Relaxed structures: La2Co2GeSi

In La2Co2GeSi, a fraction x of the La atoms was replaced by Sc. Every composition used one cell of 12 atoms with 4 of these sites, and the atoms and the lattice relaxed.

La2Co2GeSi (P4mm), spin-polarized, relaxed in r2SCAN+rVV10:
{"group": "P4mm", "cell": {"a": 4.133, "c": 7.034}, "sites": [["Co", "2c", 0, 0.5, 0.6944], ["Ge", "1a", 0, 0, 0.5192], ["La", "1a", 0, 0, 0.9978], ["La", "1b", 0.5, 0.5, 0.3798], ["Si", "1b", 0.5, 0.5, 0.8497]]}

La2Co2GeSi (P4mm), spin-polarized, relaxed in HSE06 (doubtful):
{"group": "P4mm", "cell": {"a": 4.382, "c": 6.743}, "sites": [["Co", "2c", 0, 0.5, 0.6937], ["Ge", "1b", 0.5, 0.5, 0.4962], ["La", "1a", 0, 0, 0.3845], ["La", "1b", 0.5, 0.5, 0.9946], ["Si", "1a", 0, 0, 0.8726]]}

La3ScCo4Ge2Si2 (I4mm), relaxed in PBEsol (doubtful: it relaxed to a cell whose proportions differ from the given one's by over 8%):
{"group": "I4mm", "cell": {"a": 5.59, "c": 14.175}, "sites": [["Co", "8c", 0.2496, 0.2496, 0.3503], ["Ge", "2a", 0, 0, 0.2587], ["Ge", "2a", 0, 0, 0.7583], ["La", "2a", 0, 0, 0.5093], ["La", "4b", 0, 0.5, 0.1808], ["Sc", "2a", 0, 0, 0.9771], ["Si", "4b", 0, 0.5, 0.4344]]}

La3ScCo4Ge2Si2 (I4mm), relaxed in r2SCAN+rVV10:
{"group": "I4mm", "cell": {"a": 5.532, "c": 15.029}, "sites": [["Co", "8c", 0.2498, 0.2498, 0.3505], ["Ge", "2a", 0, 0, 0.263], ["Ge", "2a", 0, 0, 0.7615], ["La", "2a", 0, 0, 0.5075], ["La", "4b", 0, 0.5, 0.1831], ["Sc", "2a", 0, 0, 0.9722], ["Si", "4b", 0, 0.5, 0.4315]]}

LaScCo2GeSi (Imm2), relaxed in PBEsol:
{"group": "Imm2", "cell": {"a": 5.448, "b": 5.46, "c": 14.244}, "sites": [["Co", "8e", 0.2499, 0.252, 0.8472], ["Ge", "2a", 0, 0, 0.2502], ["Ge", "2a", 0, 0, 0.7514], ["La", "2a", 0, 0, 0.5154], ["La", "2b", 0, 0.5, 0.6715], ["Sc", "2a", 0, 0, 0.9811], ["Sc", "2b", 0, 0.5, 0.2097], ["Si", "2b", 0, 0.5, 0.4333], ["Si", "2b", 0, 0.5, 0.9339]]}

LaScCo2GeSi (Imm2), relaxed in r2SCAN+rVV10:
{"group": "Imm2", "cell": {"a": 5.447, "b": 5.467, "c": 14.605}, "sites": [["Co", "8e", 0.2498, 0.251, 0.8472], ["Ge", "2a", 0, 0, 0.2528], ["Ge", "2a", 0, 0, 0.7524], ["La", "2a", 0, 0, 0.5139], ["La", "2b", 0, 0.5, 0.6731], ["Sc", "2a", 0, 0, 0.9777], ["Sc", "2b", 0, 0.5, 0.2134], ["Si", "2b", 0, 0.5, 0.4322], ["Si", "2b", 0, 0.5, 0.9311]]}

LaScCo2GeSi (Imm2), relaxed in HSE06:
{"group": "Imm2", "cell": {"a": 5.452, "b": 5.478, "c": 14.731}, "sites": [["Co", "8e", 0.2497, 0.2497, 0.8473], ["Ge", "2a", 0, 0, 0.2552], ["Ge", "2a", 0, 0, 0.7537], ["La", "2a", 0, 0, 0.5107], ["La", "2b", 0, 0.5, 0.6762], ["Sc", "2a", 0, 0, 0.9757], ["Sc", "2b", 0, 0.5, 0.2151], ["Si", "2b", 0, 0.5, 0.4308], ["Si", "2b", 0, 0.5, 0.9289]]}

LaSc3Co4Ge2Si2 (I4mm), relaxed in PBEsol:
{"group": "I4mm", "cell": {"a": 5.472, "c": 13.015}, "sites": [["Co", "8c", 0.2459, 0.2459, 0.8503], ["Ge", "4b", 0, 0.5, 0.2444], ["La", "2a", 0, 0, 0.668], ["Sc", "2a", 0, 0, 0.1947], ["Sc", "4b", 0, 0.5, 0.4959], ["Si", "2a", 0, 0, 0.4369], ["Si", "2a", 0, 0, 0.954]]}

LaSc3Co4Ge2Si2 (I4mm), relaxed in r2SCAN+rVV10:
{"group": "I4mm", "cell": {"a": 5.437, "c": 13.596}, "sites": [["Co", "8c", 0.2475, 0.2475, 0.8503], ["Ge", "4b", 0, 0.5, 0.2475], ["La", "2a", 0, 0, 0.6682], ["Sc", "2a", 0, 0, 0.2009], ["Sc", "4b", 0, 0.5, 0.4911], ["Si", "2a", 0, 0, 0.4396], ["Si", "2a", 0, 0, 0.9483]]}

Sc2Co2GeSi (P4mm), relaxed in r2SCAN:
{"group": "P4mm", "cell": {"a": 3.816, "c": 6.339}, "sites": [["Co", "2c", 0, 0.5, 0.695], ["Ge", "1b", 0.5, 0.5, 0.4668], ["Sc", "1a", 0, 0, 0.376], ["Sc", "1b", 0.5, 0.5, 0.0022], ["Si", "1a", 0, 0, 0.9003]]}

Sc2Co2GeSi (P4mm), relaxed in PBEsol:
{"group": "P4mm", "cell": {"a": 3.786, "c": 6.307}, "sites": [["Co", "2c", 0, 0.5, 0.6949], ["Ge", "1a", 0, 0, 0.4665], ["Sc", "1a", 0, 0, 0.0066], ["Sc", "1b", 0.5, 0.5, 0.371], ["Si", "1b", 0.5, 0.5, 0.9014]]}

Sc2Co2GeSi (P4mm), relaxed in r2SCAN+rVV10:
{"group": "P4mm", "cell": {"a": 3.805, "c": 6.32}, "sites": [["Co", "2c", 0, 0.5, 0.6949], ["Ge", "1b", 0.5, 0.5, 0.4665], ["Sc", "1a", 0, 0, 0.375], ["Sc", "1b", 0.5, 0.5, 0.0032], ["Si", "1a", 0, 0, 0.9009]]}

Sc2Co2GeSi (P4mm), relaxed in HSE06:
{"group": "P4mm", "cell": {"a": 3.82, "c": 6.309}, "sites": [["Co", "2c", 0, 0.5, 0.695], ["Ge", "1b", 0.5, 0.5, 0.4687], ["Sc", "1a", 0, 0, 0.3798], ["Sc", "1b", 0.5, 0.5, 0.9979], ["Si", "1a", 0, 0, 0.899]]}
